Trigonal Hf4InGaC2 from first principles

This crystal was derived from Hf2GaC (R-3m) by making a 1 + 1 superlattice of Ga and In (0001) planes (on the ordered crystal's own axes).

How was it computed?
Our DFT code relaxed the cell in r2SCAN, with our DFT code's soft PAW datasets, plane waves to 500 eV, Gaussian smearing of 0.1 eV. A copy was also relaxed with the hybrid HSE06 (our DFT code) and the machine-learned potential PET-MAD-S 1.6.

Computing times, on virtual CPUs of a shared AMD EPYC server
Method | k-points | One run
r2SCAN (our DFT code) | 12×12×12 | 1.8 min on 2 CPUs
r2SCAN (VASP) | 12×12×12 | not given
rMS-RPBEl (VASP) | 12×12×12 | not given
r2SCAN+SOC (our DFT code) | 12×12×12 | 2.3 min on 8 CPUs
HSE06 (our DFT code) | 11×11×11 | 69 s on 16 CPUs
PET-MAD-S 1.6 | n/a | under 1 s on 1 CPU
One run is the wall time to compute the 8-atom cell from scratch, at fixed geometry with those k-points, plus any analysis of its bands, orbitals and charges, which differs between methods.

The formation energy's elemental references include diamond-cubic C. HSE06 tends to make a metal's bands too wide and its moments too large, so a GGA is often nearer to measurement. The density of states is a broadened average over interpolated bands, and can be 20% or more from the value at the Fermi level itself.

Where are the atoms?
data_Hf4InGaC2
_symmetry_space_group_name_H-M 'R-3m'
_symmetry_Int_Tables_number 166
_cell_length_a 3.296
_cell_length_b 3.296
_cell_length_c 42.986
_cell_angle_alpha 90
_cell_angle_beta 90
_cell_angle_gamma 120
loop_
_atom_site_label
_atom_site_fract_x
_atom_site_fract_y
_atom_site_fract_z
C1 0 0 0.2473
In1 0 0 0
Ga1 0 0 0.5
Hf1 0 0 0.1151
Hf2 0 0 0.391

What is known of its stability?
At 0 K, PET-MAD-S 1.6 finds a vibration that is very soft or unstable.

What does the calculation predict?
Method | Formation energy (eV/atom) | Volume per atom (Å³) | Bulk modulus (GPa) | Density of states within 0.4 eV of E_F (states/eV per atom)
r2SCAN | −0.834 | 16.85 | n/a | 0.26
HSE06 | −0.815 | 16.95 | n/a | 0.22
PET-MAD-S 1.6 | −0.840 | 16.80 | 122 | n/a

It has no band gap in r2SCAN, and the states at the Fermi level are mainly Hf d. It has none in HSE06 either.